Relaxed structures: Ti6InAlC2

One point defect at a time was put into Ti6InAlC2: Ti vacancy (site 2 of 3); Ti vacancy (site 3 of 3); In interstitial. The perfect cell has 30 atoms. Its lattice was held, and the atoms relaxed.

A neutral Ti vacancy (site 2 of 3) in Ti6InAlC2 (P4/mmm), 30-atom cell, relaxed in PBEsol:
{"group": "Cmmm", "cell": {"a": 5.897, "b": 17.69, "c": 8.332}, "sites": [["Al", "2d", 0, 0, 0.5], ["Al", "4j", 0, 0.3351, 0.5], ["C", "4l", 0, 0.5, 0.2451], ["C", "8n", 0, 0.1659, 0.2485], ["In", "2a", 0, 0, 0], ["In", "4i", 0, 0.3334, 0], ["Ti", "2c", 0, 0.5, 0.5], ["Ti", "4i", 0, 0.1663, 0], ["Ti", "4j", 0, 0.1658, 0.5], ["Ti", "8m", 0.25, 0.25, 0.2626], ["Ti", "16r", 0.2473, 0.4179, 0.2493]]}

A neutral Ti vacancy (site 3 of 3) in Ti6InAlC2 (P4/mmm), 30-atom cell, relaxed in PBEsol:
{"group": "Cmmm", "cell": {"a": 5.897, "b": 17.69, "c": 8.332}, "sites": [["Al", "2d", 0, 0, 0.5], ["Al", "4j", 0, 0.3313, 0.5], ["C", "4l", 0, 0.5, 0.2566], ["C", "8n", 0, 0.1654, 0.2501], ["In", "2a", 0, 0, 0], ["In", "4i", 0, 0.3351, 0], ["Ti", "2b", 0, 0.5, 0], ["Ti", "4i", 0, 0.1661, 0], ["Ti", "4j", 0, 0.1666, 0.5], ["Ti", "8m", 0.25, 0.25, 0.2555], ["Ti", "16r", 0.2472, 0.4179, 0.2674]]}

A neutral In interstitial in Ti6InAlC2 (P4/mmm), 30-atom cell, relaxed in PBEsol:
31
Lattice="0 -4.1697 -4.1697 -8.3318 0 0 0 8.3394 -4.1697" pbc="T T T"
Ti -6.059 4.146 -6.473
Ti -2.272 4.146 -6.473
C -6.258 2.078 -6.259
C -2.074 2.078 -6.259
Ti 0 2.08 -6.306
Ti -6.285 0.011 -6.245
Ti -2.046 0.011 -6.245
Ti -4.166 1.736 -5.94
In -4.166 -3.176 -4.386
In 0 4.04 -4.255
Al -4.166 4.244 -4.277
In 0 -4.167 -4.17
Ti -6.407 -1.835 -4.155
Ti -1.925 -1.835 -4.155
Ti -6.195 2.116 -4.172
Ti -2.137 2.116 -4.172
Ti -6.406 6.016 -4.207
Ti -1.926 6.016 -4.207
In 0 0.16 -4.095
Al -4.166 -0.051 -4.037
Al -4.166 7.035 -3.864
Ti -4.166 2.427 -2.329
C -6.267 -2.085 -2.094
C -2.065 -2.085 -2.094
Ti 0 -2.103 -2.106
Ti -4.166 -2.017 -2.059
C -6.257 2.11 -2.087
C -2.075 2.11 -2.087
Ti 0 2.139 -2.041
Ti -6.164 0.031 -1.921
Ti -2.167 0.031 -1.921
